Ti3SnC (P4/mbm)

The starting structure is a calculated one from the Alexandria database (agm005798637).

How was it computed?
r2SCAN: meta-GGA DFT (our DFT code), gave the structure
HSE06: hybrid DFT (our DFT code), at the r2SCAN geometry
PBEsol: plane-wave DFT (our DFT code), relaxed for itself

Computing times, on virtual CPUs of a shared AMD EPYC server
Method | k-points | One run
r2SCAN (our DFT code) | 5×5×7 | 31 s on 1 CPU
r2SCAN (VASP) | 5×5×7 | not given
PBEsol (our DFT code) | 5×5×7 | 20 s on 1 CPU
OFR2 (VASP) | 5×5×7 | not given
r2SCAN+SOC (our DFT code) | 5×5×7 | 78 s on 1 CPU
HSE06 (our DFT code) | 5×5×7 | 67 s on 4 CPUs
One run is the wall time to compute the 10-atom cell from scratch, at fixed geometry with those k-points, plus any analysis of its bands, orbitals and charges, which differs between methods.

The formation energy's elemental references include diamond-cubic C. HSE06 tends to make a metal's bands too wide and its moments too large, so a GGA is often nearer to measurement. The density of states is a broadened average over interpolated bands, and can be 20% or more from the value at the Fermi level itself.

Where are the atoms?
The crystal is tetragonal (P4/mbm). Its primitive cell in fractional coordinates:
a, b, c = 5.936, 5.936, 4.298 Å; α, β, γ = 90°, 90°, 90°
C 0 0 0.5
C 0.5 0.5 0.5
Ti 0 0 0
Ti 0.5 0.5 0
Ti 0.2255 0.7255 0.5
Ti 0.7745 0.2745 0.5
Ti 0.2745 0.2255 0.5
Ti 0.7255 0.7745 0.5
Sn 0 0.5 0
Sn 0.5 0 0

What is known of its stability?
At 0 K, PBEsol finds no imaginary vibration at the zone centre. The machine-learned potential PET-MAD-S 1.6 relaxes the crystal into a higher symmetry, or very nearly so.

What does the calculation predict?
Formation energy (eV/atom): r2SCAN gives −0.683, PBEsol gives −0.680
Volume per atom (Å³): r2SCAN gives 15.14, PBEsol gives 14.78
Bulk modulus (GPa): PBEsol gives 162
Density of states at E_F (states/eV per atom): r2SCAN gives 0.89, HSE06 gives 0.58, PBEsol gives 0.94
Shear modulus (GPa): PBEsol gives 53
Debye temperature from elasticity (K): PBEsol gives 400
Highest phonon at Γ (cm⁻¹): PBEsol gives 636

It has no band gap in r2SCAN, and the states at the Fermi level are mainly Ti d. It has none in HSE06 either.